Relaxed structures: Sc2Pd3Al

In Sc2Pd3Al, one Al atom in 8 was replaced by Cd or In. All runs used one cell of 48 atoms, in which the atoms and the lattice relaxed.

Sc2Pd3Al (P-3m1), relaxed in HSE12s:
{"group": "P-3m1", "cell": {"a": 4.567, "c": 11.109}, "sites": [["Al", "2d", "1/3", "2/3", 0.334], ["Pd", "2c", 0, 0, 0.2554], ["Pd", "2d", "1/3", "2/3", 0.0906], ["Pd", "2d", "1/3", "2/3", 0.5755], ["Sc", "1a", 0, 0, 0], ["Sc", "1b", 0, 0, 0.5], ["Sc", "2d", "1/3", "2/3", 0.8218]]}

Sc2Pd3Al (P-3m1), relaxed in HSE06:
{"group": "P-3m1", "cell": {"a": 4.561, "c": 11.126}, "sites": [["Al", "2d", "1/3", "2/3", 0.3343], ["Pd", "2c", 0, 0, 0.2556], ["Pd", "2d", "1/3", "2/3", 0.0903], ["Pd", "2d", "1/3", "2/3", 0.5765], ["Sc", "1a", 0, 0, 0], ["Sc", "1b", 0, 0, 0.5], ["Sc", "2d", "1/3", "2/3", 0.8226]]}

Cd substituting for Al in Sc2Pd3Al (P-3m1), 1 in 8, relaxed in r2SCAN:
{"group": "P3m1", "cell": {"a": 9.115, "c": 11.142}, "sites": [["Al", "1c", "2/3", "1/3", 0.3369], ["Al", "3d", 0.001, 0.5005, 0.6646], ["Al", "3d", 0.1662, 0.3325, 0.3335], ["Cd", "1a", 0, 0, 0.6669], ["Pd", "1a", 0, 0, 0.4145], ["Pd", "1a", 0, 0, 0.9256], ["Pd", "1b", "1/3", "2/3", 0.2523], ["Pd", "1b", "1/3", "2/3", 0.7424], ["Pd", "1c", "2/3", "1/3", 0.0948], ["Pd", "1c", "2/3", "1/3", 0.5776], ["Pd", "3d", 0.0039, 0.5019, 0.9093], ["Pd", "3d", 0.1671, 0.3342, 0.0888], ["Pd", "3d", 0.1728, 0.3456, 0.5735], ["Pd", "3d", 0.334, 0.167, 0.2571], ["Pd", "3d", 0.348, 0.174, 0.7477], ["Pd", "3d", 0.502, 0.0039, 0.422], ["Sc", "1a", 0, 0, 0.1763], ["Sc", "1b", "1/3", "2/3", 0.4947], ["Sc", "1b", "1/3", "2/3", 0.9977], ["Sc", "1c", "2/3", "1/3", 0.827], ["Sc", "3d", 0.0004, 0.5002, 0.1771], ["Sc", "3d", 0.1651, 0.3303, 0.8216], ["Sc", "3d", 0.3319, 0.1659, 0.5016], ["Sc", "3d", 0.3353, 0.1677, 0.0009]]}

Cd substituting for Al in Sc2Pd3Al (P-3m1), 1 in 8, relaxed in PBEsol:
{"group": "P3m1", "cell": {"a": 9.048, "c": 11.07}, "sites": [["Al", "1c", "2/3", "1/3", 0.3376], ["Al", "3d", 0.0008, 0.5004, 0.6644], ["Al", "3d", 0.1664, 0.3328, 0.3335], ["Cd", "1a", 0, 0, 0.6667], ["Pd", "1a", 0, 0, 0.414], ["Pd", "1a", 0, 0, 0.9256], ["Pd", "1b", "1/3", "2/3", 0.2518], ["Pd", "1b", "1/3", "2/3", 0.7423], ["Pd", "1c", "2/3", "1/3", 0.0948], ["Pd", "1c", "2/3", "1/3", 0.5789], ["Pd", "3d", 0.004, 0.502, 0.9096], ["Pd", "3d", 0.1671, 0.3341, 0.0879], ["Pd", "3d", 0.1728, 0.3455, 0.5742], ["Pd", "3d", 0.334, 0.167, 0.2572], ["Pd", "3d", 0.3477, 0.1739, 0.7481], ["Pd", "3d", 0.5019, 0.0038, 0.4214], ["Sc", "1a", 0, 0, 0.1754], ["Sc", "1b", "1/3", "2/3", 0.4946], ["Sc", "1b", "1/3", "2/3", 0.9974], ["Sc", "1c", "2/3", "1/3", 0.8286], ["Sc", "3d", 0.0004, 0.5002, 0.1759], ["Sc", "3d", 0.1648, 0.3297, 0.8223], ["Sc", "3d", 0.3313, 0.1656, 0.502], ["Sc", "3d", 0.3354, 0.1677, 0.001]]}

Cd substituting for Al in Sc2Pd3Al (P-3m1), 1 in 8, relaxed in HSE12s:
{"group": "P3m1", "cell": {"a": 9.161, "c": 11.117}, "sites": [["Al", "1c", "2/3", "1/3", 0.3355], ["Al", "3d", 0.0013, 0.5006, 0.666], ["Al", "3d", 0.1659, 0.3318, 0.3321], ["Cd", "1a", 0, 0, 0.6679], ["Pd", "1a", 0, 0, 0.4154], ["Pd", "1a", 0, 0, 0.9263], ["Pd", "1b", "1/3", "2/3", 0.2507], ["Pd", "1b", "1/3", "2/3", 0.7423], ["Pd", "1c", "2/3", "1/3", 0.0946], ["Pd", "1c", "2/3", "1/3", 0.5758], ["Pd", "3d", 0.0032, 0.5016, 0.9095], ["Pd", "3d", 0.1674, 0.3348, 0.089], ["Pd", "3d", 0.1729, 0.3458, 0.5714], ["Pd", "3d", 0.334, 0.167, 0.2567], ["Pd", "3d", 0.3482, 0.1741, 0.7482], ["Pd", "3d", 0.5023, 0.0045, 0.4243], ["Sc", "1a", 0, 0, 0.1773], ["Sc", "1b", "1/3", "2/3", 0.4937], ["Sc", "1b", "1/3", "2/3", 0.9977], ["Sc", "1c", "2/3", "1/3", 0.8252], ["Sc", "3d", 0.0003, 0.5002, 0.1788], ["Sc", "3d", 0.1654, 0.3308, 0.8206], ["Sc", "3d", 0.3322, 0.1661, 0.5016], ["Sc", "3d", 0.335, 0.1675, 0.001]]}

Cd substituting for Al in Sc2Pd3Al (P-3m1), 1 in 8, relaxed in HSE06:
{"group": "P3m1", "cell": {"a": 9.15, "c": 11.131}, "sites": [["Al", "1c", "2/3", "1/3", 0.3359], ["Al", "3d", 0.0011, 0.5006, 0.6658], ["Al", "3d", 0.166, 0.3321, 0.3324], ["Cd", "1a", 0, 0, 0.6677], ["Pd", "1a", 0, 0, 0.4151], ["Pd", "1a", 0, 0, 0.9261], ["Pd", "1b", "1/3", "2/3", 0.251], ["Pd", "1b", "1/3", "2/3", 0.7422], ["Pd", "1c", "2/3", "1/3", 0.0943], ["Pd", "1c", "2/3", "1/3", 0.5765], ["Pd", "3d", 0.0034, 0.5017, 0.9098], ["Pd", "3d", 0.1673, 0.3347, 0.0887], ["Pd", "3d", 0.173, 0.3459, 0.5721], ["Pd", "3d", 0.3339, 0.167, 0.2569], ["Pd", "3d", 0.3483, 0.1742, 0.7482], ["Pd", "3d", 0.5022, 0.0045, 0.4234], ["Sc", "1a", 0, 0, 0.1767], ["Sc", "1b", "1/3", "2/3", 0.4938], ["Sc", "1b", "1/3", "2/3", 0.9976], ["Sc", "1c", "2/3", "1/3", 0.8262], ["Sc", "3d", 0.0003, 0.5002, 0.178], ["Sc", "3d", 0.1653, 0.3306, 0.8211], ["Sc", "3d", 0.332, 0.166, 0.5017], ["Sc", "3d", 0.3349, 0.1675, 0.001]]}

In substituting for Al in Sc2Pd3Al (P-3m1), 1 in 8, relaxed in r2SCAN:
{"group": "P3m1", "cell": {"a": 9.115, "c": 11.156}, "sites": [["Al", "1c", "2/3", "1/3", 0.3369], ["Al", "3d", 0.0007, 0.5004, 0.6647], ["Al", "3d", 0.1663, 0.3325, 0.3336], ["In", "1a", 0, 0, 0.6659], ["Pd", "1a", 0, 0, 0.4144], ["Pd", "1a", 0, 0, 0.9231], ["Pd", "1b", "1/3", "2/3", 0.252], ["Pd", "1b", "1/3", "2/3", 0.7415], ["Pd", "1c", "2/3", "1/3", 0.095], ["Pd", "1c", "2/3", "1/3", 0.5786], ["Pd", "3d", 0.003, 0.5015, 0.9094], ["Pd", "3d", 0.167, 0.334, 0.0886], ["Pd", "3d", 0.1721, 0.3443, 0.574], ["Pd", "3d", 0.3337, 0.1669, 0.2571], ["Pd", "3d", 0.3456, 0.1728, 0.7474], ["Pd", "3d", 0.5016, 0.0032, 0.4221], ["Sc", "1a", 0, 0, 0.1756], ["Sc", "1b", "1/3", "2/3", 0.4948], ["Sc", "1b", "1/3", "2/3", 0.9986], ["Sc", "1c", "2/3", "1/3", 0.827], ["Sc", "3d", 0.0004, 0.5002, 0.1771], ["Sc", "3d", 0.1664, 0.3328, 0.8228], ["Sc", "3d", 0.3333, 0.1667, 0.5008], ["Sc", "3d", 0.3354, 0.1677, 0.0011]]}

In substituting for Al in Sc2Pd3Al (P-3m1), 1 in 8, relaxed in PBEsol:
{"group": "P3m1", "cell": {"a": 9.051, "c": 11.082}, "sites": [["Al", "1c", "2/3", "1/3", 0.3374], ["Al", "3d", 0.0007, 0.5003, 0.6645], ["Al", "3d", 0.1664, 0.3328, 0.3337], ["In", "1a", 0, 0, 0.6658], ["Pd", "1a", 0, 0, 0.414], ["Pd", "1a", 0, 0, 0.9232], ["Pd", "1b", "1/3", "2/3", 0.2516], ["Pd", "1b", "1/3", "2/3", 0.7417], ["Pd", "1c", "2/3", "1/3", 0.0948], ["Pd", "1c", "2/3", "1/3", 0.5797], ["Pd", "3d", 0.0031, 0.5015, 0.9097], ["Pd", "3d", 0.1669, 0.3339, 0.0879], ["Pd", "3d", 0.1721, 0.3441, 0.5746], ["Pd", "3d", 0.3338, 0.1669, 0.257], ["Pd", "3d", 0.3455, 0.1727, 0.7479], ["Pd", "3d", 0.5015, 0.003, 0.4215], ["Sc", "1a", 0, 0, 0.1748], ["Sc", "1b", "1/3", "2/3", 0.4948], ["Sc", "1b", "1/3", "2/3", 0.9984], ["Sc", "1c", "2/3", "1/3", 0.8284], ["Sc", "3d", 0.0004, 0.5002, 0.176], ["Sc", "3d", 0.1662, 0.3325, 0.8236], ["Sc", "3d", 0.3331, 0.1665, 0.5011], ["Sc", "3d", 0.3355, 0.1677, 0.0012]]}

In substituting for Al in Sc2Pd3Al (P-3m1), 1 in 8, relaxed in HSE12s:
{"group": "P3m1", "cell": {"a": 9.158, "c": 11.135}, "sites": [["Al", "1c", "2/3", "1/3", 0.3358], ["Al", "3d", 0.0008, 0.5004, 0.666], ["Al", "3d", 0.166, 0.332, 0.3323], ["In", "1a", 0, 0, 0.667], ["Pd", "1a", 0, 0, 0.4155], ["Pd", "1a", 0, 0, 0.9233], ["Pd", "1b", "1/3", "2/3", 0.2508], ["Pd", "1b", "1/3", "2/3", 0.7413], ["Pd", "1c", "2/3", "1/3", 0.0953], ["Pd", "1c", "2/3", "1/3", 0.5767], ["Pd", "3d", 0.0023, 0.5011, 0.9094], ["Pd", "3d", 0.1674, 0.3347, 0.0884], ["Pd", "3d", 0.1719, 0.3439, 0.5723], ["Pd", "3d", 0.3337, 0.1668, 0.257], ["Pd", "3d", 0.3454, 0.1727, 0.7478], ["Pd", "3d", 0.5017, 0.0035, 0.4243], ["Sc", "1a", 0, 0, 0.1765], ["Sc", "1b", "1/3", "2/3", 0.4942], ["Sc", "1b", "1/3", "2/3", 0.9986], ["Sc", "1c", "2/3", "1/3", 0.8253], ["Sc", "3d", 0.0004, 0.5002, 0.1787], ["Sc", "3d", 0.1667, 0.3333, 0.8217], ["Sc", "3d", 0.3334, 0.1667, 0.5009], ["Sc", "3d", 0.3352, 0.1676, 0.0012]]}

In substituting for Al in Sc2Pd3Al (P-3m1), 1 in 8, relaxed in HSE06:
{"group": "P3m1", "cell": {"a": 9.146, "c": 11.151}, "sites": [["Al", "1c", "2/3", "1/3", 0.3361], ["Al", "3d", 0.0007, 0.5004, 0.6657], ["Al", "3d", 0.1661, 0.3321, 0.3326], ["In", "1a", 0, 0, 0.6667], ["Pd", "1a", 0, 0, 0.4149], ["Pd", "1a", 0, 0, 0.9232], ["Pd", "1b", "1/3", "2/3", 0.251], ["Pd", "1b", "1/3", "2/3", 0.7412], ["Pd", "1c", "2/3", "1/3", 0.0948], ["Pd", "1c", "2/3", "1/3", 0.5776], ["Pd", "3d", 0.0025, 0.5012, 0.9099], ["Pd", "3d", 0.1673, 0.3347, 0.088], ["Pd", "3d", 0.1721, 0.3442, 0.5731], ["Pd", "3d", 0.3336, 0.1668, 0.2571], ["Pd", "3d", 0.3456, 0.1728, 0.7478], ["Pd", "3d", 0.5018, 0.0035, 0.4233], ["Sc", "1a", 0, 0, 0.1759], ["Sc", "1b", "1/3", "2/3", 0.4943], ["Sc", "1b", "1/3", "2/3", 0.9985], ["Sc", "1c", "2/3", "1/3", 0.8263], ["Sc", "3d", 0.0004, 0.5002, 0.1779], ["Sc", "3d", 0.1666, 0.3332, 0.8223], ["Sc", "3d", 0.3333, 0.1667, 0.501], ["Sc", "3d", 0.3351, 0.1675, 0.0012]]}
